Crystal record: CuAg3Br4 (Pm-3m)

CuAg3Br4 was modelled from AgBr (Fm-3m) by replacing 25% of the Ag by Cu in an ordered pattern.

VASP relaxed the cell in r2SCAN, with PBE PAW potentials (Cu, Br, Ag), a 500 eV cutoff, Gaussian smearing of 0.1 eV. That geometry also served for the hybrid HSEsol (VASP) and LDA+SOC (GPAW). A copy was also relaxed with PBEsol (VASP).

Computing times, on virtual CPUs of a shared Intel Xeon server
Method | k-points | One run
r2SCAN (VASP) | 6×6×6 | not given
r2SCAN (GPAW) | 6×6×6 | 4.9 min on 6 CPUs
PBEsol (VASP) | 6×6×6 | not given
LDA+SOC (GPAW) | 6×6×6 | 2.3 min on 2 CPUs
r2SCAN+rVV10 (VASP) | 6×6×6 | not given
HSEsol (VASP) | 4×4×4 | not given
One run is the wall time to compute the 8-atom cell from scratch, at fixed geometry with those k-points, plus any analysis of its bands, orbitals and charges, which differs between methods.

A machine-learned potential finds that this structure, once disturbed, distorts and gains at least 87 meV per atom. The formation energy's elemental references include the Br2 molecule. The density of states is a broadened average over interpolated bands, and can be 20% or more from the value at the Fermi level itself.

Property | Method and value
Band gap (eV) | r2SCAN gives 0.50, HSEsol gives 1.68, PBEsol gives 0.00, LDA+SOC gives 0.00
Formation energy (eV/atom) | r2SCAN gives −0.446, PBEsol gives −0.304
Volume per atom (Å³) | r2SCAN gives 23.10, PBEsol gives 21.86
Bulk modulus (GPa) | PBEsol gives 55
Density of states within 0.4 eV of E_F (states/eV per atom) | PBEsol gives 0.16, LDA+SOC gives 0.20
Shear modulus (GPa) | PBEsol gives 11
Debye temperature from elasticity (K) | PBEsol gives 156

In r2SCAN the gap is indirect; the valence edge is mainly Cu d; the conduction edge is mainly Cu s, Br s and Ag s.

At 0 K, PBEsol finds it unstable, with imaginary vibration at the zone centre (down to 74i cm⁻¹).

The crystal is cubic (Pm-3m). Its primitive cell in POSCAR format:
CuAg3Br4
1.0
0 -5.6962 0
-5.6962 0 0
0 0 -5.6962
Br Cu Ag
4 1 3
Direct
0.5 0.5 0.5
0.5 0 0
0 0.5 0
0 0 0.5
0 0 0
0 0.5 0.5
0.5 0 0.5
0.5 0.5 0